Relaxed structures: PtNi14Cu

One point defect at a time was put into PtNi14Cu: Ni vacancy (site 2 of 7); Ni vacancy (site 5 of 7). The perfect cell has 48 atoms. Its lattice was held, and the atoms relaxed.

PtNi14Cu (Amm2), spin-polarized, relaxed in r2SCAN:
{"group": "Amm2", "cell": {"a": 8.157, "b": 4.986, "c": 8.656}, "sites": [["Cu", "2b", 0.5, 0, 0.6676], ["Ni", "2a", 0, 0, 0.5002], ["Ni", "2a", 0, 0, 0.9998], ["Ni", "4c", 0.2452, 0, 0.3365], ["Ni", "4c", 0.2472, 0, 0.8347], ["Ni", "4d", 0, 0.2495, 0.2511], ["Ni", "4e", 0.5, 0.2494, 0.4178], ["Ni", "8f", 0.2434, 0.2473, 0.5831], ["Pt", "2b", 0.5, 0, 0.1681]]}

PtNi14Cu (Amm2), spin-polarized, relaxed in PBEsol:
{"group": "Amm2", "cell": {"a": 8.108, "b": 4.957, "c": 8.597}, "sites": [["Cu", "2b", 0.5, 0, 0.6677], ["Ni", "2a", 0, 0, 0.5004], ["Ni", "2a", 0, 0, 0.9999], ["Ni", "4c", 0.2451, 0, 0.3362], ["Ni", "4c", 0.2471, 0, 0.835], ["Ni", "4d", 0, 0.2497, 0.7509], ["Ni", "4e", 0.5, 0.249, 0.4179], ["Ni", "8f", 0.2434, 0.248, 0.5831], ["Pt", "2b", 0.5, 0, 0.1679]]}

A neutral Ni vacancy (site 2 of 7) in PtNi14Cu (Amm2), 48-atom cell, spin-polarized, relaxed in r2SCAN:
{"group": "Amm2", "cell": {"a": 8.157, "b": 14.958, "c": 8.656}, "sites": [["Cu", "2b", 0.5, 0, 0.333], ["Cu", "4e", 0.5, 0.1669, 0.8324], ["Ni", "2a", 0, 0, 0.0007], ["Ni", "4c", 0.2414, 0, 0.6608], ["Ni", "4c", 0.2462, 0, 0.1666], ["Ni", "4d", 0, 0.0828, 0.7473], ["Ni", "4d", 0, 0.0831, 0.2494], ["Ni", "4d", 0, 0.165, 0.5006], ["Ni", "4d", 0, 0.1668, 0.9997], ["Ni", "4d", 0, 0.2496, 0.7485], ["Ni", "4e", 0.5, 0.0829, 0.5819], ["Ni", "4e", 0.5, 0.0833, 0.082], ["Ni", "4e", 0.5, 0.2498, 0.0826], ["Ni", "8f", 0.2394, 0.0813, 0.4184], ["Ni", "8f", 0.2432, 0.2496, 0.9168], ["Ni", "8f", 0.2433, 0.084, 0.9163], ["Ni", "8f", 0.2452, 0.1664, 0.1642], ["Ni", "8f", 0.2463, 0.1661, 0.6648], ["Pt", "2b", 0.5, 0, 0.8303], ["Pt", "4e", 0.5, 0.1659, 0.3326]]}

A neutral Ni vacancy (site 2 of 7) in PtNi14Cu (Amm2), 48-atom cell, spin-polarized, relaxed in PBEsol:
{"group": "Amm2", "cell": {"a": 8.108, "b": 14.87, "c": 8.597}, "sites": [["Cu", "2b", 0.5, 0, 0.3329], ["Cu", "4e", 0.5, 0.1669, 0.8324], ["Ni", "2a", 0, 0, 0.9999], ["Ni", "4c", 0.2411, 0, 0.6613], ["Ni", "4c", 0.2465, 0, 0.1661], ["Ni", "4d", 0, 0.0825, 0.2503], ["Ni", "4d", 0, 0.0829, 0.7468], ["Ni", "4d", 0, 0.1648, 0.4999], ["Ni", "4d", 0, 0.1668, 0.9995], ["Ni", "4d", 0, 0.2498, 0.7488], ["Ni", "4e", 0.5, 0.0829, 0.5821], ["Ni", "4e", 0.5, 0.0836, 0.0819], ["Ni", "4e", 0.5, 0.2496, 0.0824], ["Ni", "8f", 0.2389, 0.0813, 0.4184], ["Ni", "8f", 0.2432, 0.2498, 0.917], ["Ni", "8f", 0.2432, 0.0838, 0.9163], ["Ni", "8f", 0.245, 0.1664, 0.1645], ["Ni", "8f", 0.2463, 0.1662, 0.6645], ["Pt", "2b", 0.5, 0, 0.8308], ["Pt", "4e", 0.5, 0.1659, 0.333]]}

A neutral Ni vacancy (site 5 of 7) in PtNi14Cu (Amm2), 48-atom cell, spin-polarized, relaxed in r2SCAN:
47
Lattice="-8.1568 0 0 0 7.4792 4.328 0 7.4792 -4.328" pbc="T T T"
Ni -6.145 7.475 -2.908
Ni -2.011 7.475 -2.908
Ni 0 6.226 -2.164
Ni 0 8.729 -2.172
Pt -4.078 4.99 -1.458
Cu -4.078 7.48 -1.457
Pt -4.078 9.973 -1.455
Ni -6.18 1.253 -0.723
Ni -1.976 1.253 -0.723
Ni -6.178 3.732 -0.714
Ni -1.979 3.732 -0.714
Ni -6.178 6.244 -0.709
Ni -1.979 6.244 -0.709
Ni -6.174 8.707 -0.713
Ni -1.983 8.707 -0.713
Ni -6.178 11.24 -0.726
Ni -1.978 11.24 -0.726
Ni 0 2.488 -0.001
Ni 0 5.003 0.03
Ni 0 7.473 0.001
Ni 0 9.972 0.004
Ni 0 12.459 0.001
Ni -4.078 1.255 0.708
Ni -4.078 3.748 0.717
Ni -4.078 6.241 0.707
Ni -4.078 8.719 0.712
Ni -4.078 11.223 0.709
Ni -4.078 13.707 0.701
Ni -6.161 2.5 1.416
Ni -1.995 2.5 1.416
Ni -6.166 5.006 1.44
Ni -1.991 5.006 1.44
Ni -6.186 7.455 1.428
Ni -1.971 7.455 1.428
Ni -6.144 9.965 1.432
Ni -2.013 9.965 1.432
Ni -6.158 12.468 1.406
Ni -1.998 12.468 1.406
Ni 0 3.748 2.163
Ni 0 8.709 2.159
Ni 0 11.221 2.159
Cu -4.078 4.99 2.875
Pt -4.078 7.481 2.871
Cu -4.078 9.975 2.88
Ni -6.208 6.22 3.576
Ni -1.949 6.22 3.576
Ni 0 7.47 4.322

A neutral Ni vacancy (site 5 of 7) in PtNi14Cu (Amm2), 48-atom cell, spin-polarized, relaxed in PBEsol:
47
Lattice="-8.1075 0 0 0 7.4352 4.2987 0 7.4352 -4.2987" pbc="T T T"
Ni -6.107 7.432 -2.889
Ni -2.001 7.432 -2.889
Ni 0 6.196 -2.154
Ni 0 8.674 -2.157
Pt -4.054 4.959 -1.446
Cu -4.054 7.434 -1.446
Pt -4.054 9.912 -1.442
Ni -6.142 1.243 -0.718
Ni -1.966 1.243 -0.718
Ni -6.138 3.713 -0.709
Ni -1.969 3.713 -0.709
Ni -6.14 6.204 -0.706
Ni -1.968 6.204 -0.706
Ni -6.137 8.659 -0.708
Ni -1.971 8.659 -0.708
Ni -6.138 11.17 -0.72
Ni -1.969 11.17 -0.72
Ni 0 2.478 -0.003
Ni 0 4.974 0.031
Ni 0 7.424 0.011
Ni 0 9.913 0.001
Ni 0 12.394 -0.016
Ni -4.054 1.247 0.704
Ni -4.054 3.723 0.71
Ni -4.054 6.203 0.705
Ni -4.054 8.664 0.708
Ni -4.054 11.155 0.706
Ni -4.054 13.626 0.696
Ni -6.123 2.485 1.41
Ni -1.984 2.485 1.41
Ni -6.132 4.975 1.428
Ni -1.975 4.975 1.428
Ni -6.15 7.415 1.42
Ni -1.958 7.415 1.42
Ni -6.107 9.906 1.419
Ni -2 9.906 1.419
Ni -6.122 12.395 1.399
Ni -1.986 12.395 1.399
Ni 0 3.741 2.147
Ni 0 8.655 2.143
Ni 0 11.151 2.144
Cu -4.054 4.959 2.856
Pt -4.054 7.433 2.854
Cu -4.054 9.915 2.861
Ni -6.17 6.188 3.557
Ni -1.937 6.188 3.557
Ni 0 7.422 4.281
